Relaxed structures: LiCr3O8

In LiCr3O8, one Li atom in 4 was replaced by Be or Mg. All runs used one cell of 48 atoms, in which the atoms and the lattice relaxed.

Mg substituting for Li in LiCr3O8 (Pnnm), 1 in 4, spin-polarized, not the ground state, relaxed in r2SCAN:
{"group": "C2/m", "cell": {"a": 12.408, "b": 10.907, "c": 10.267, "beta": 126.9}, "sites": [["Cr", "4e", 0.25, 0.25, 0], ["Cr", "4i", 0.203, 0.5, 0.1429], ["Cr", "4i", 0.2079, 0, 0.1474], ["Cr", "4i", 0.2484, 0.5, 0.4987], ["Cr", "8j", 0.06, 0.2501, 0.3538], ["Li", "2d", 0, 0.5, 0.5], ["Li", "4g", 0, 0.2498, 0], ["Mg", "2c", 0, 0, 0.5], ["O", "4i", 0.1336, 0.5, 0.7428], ["O", "4i", 0.1355, 0, 0.7435], ["O", "4i", 0.1566, 0.5, 0.2637], ["O", "4i", 0.1596, 0, 0.2663], ["O", "8j", 0.1057, 0.2505, 0.7644], ["O", "8j", 0.1099, 0.2484, 0.2447], ["O", "8j", 0.1182, 0.1207, 0.4727], ["O", "8j", 0.1212, 0.3765, 0.4716], ["O", "8j", 0.1477, 0.3724, 0.027], ["O", "8j", 0.1508, 0.1266, 0.0297]]}

Mg substituting for Li in LiCr3O8 (Pnnm), 1 in 4, spin-polarized, not the ground state, relaxed in PBEsol (doubtful: the cells may be in different spin or electronic states, so their differences needn't come from the stated change):
{"group": "C2/m", "cell": {"a": 12.36, "b": 10.873, "c": 10.253, "beta": 126.72}, "sites": [["Cr", "4e", 0.25, 0.25, 0], ["Cr", "4i", 0.2071, 0.5, 0.1451], ["Cr", "4i", 0.2115, 0, 0.1503], ["Cr", "4i", 0.2484, 0.5, 0.4987], ["Cr", "8j", 0.0608, 0.2497, 0.3511], ["Li", "2d", 0, 0.5, 0.5], ["Li", "4g", 0, 0.2466, 0], ["Mg", "2c", 0, 0, 0.5], ["O", "4i", 0.1294, 0.5, 0.7406], ["O", "4i", 0.1317, 0, 0.7444], ["O", "4i", 0.1617, 0.5, 0.2675], ["O", "4i", 0.1641, 0, 0.2717], ["O", "8j", 0.1062, 0.2507, 0.7699], ["O", "8j", 0.1122, 0.2476, 0.2427], ["O", "8j", 0.1191, 0.12, 0.4717], ["O", "8j", 0.1221, 0.3775, 0.4685], ["O", "8j", 0.151, 0.3718, 0.029], ["O", "8j", 0.1538, 0.1276, 0.0318]]}
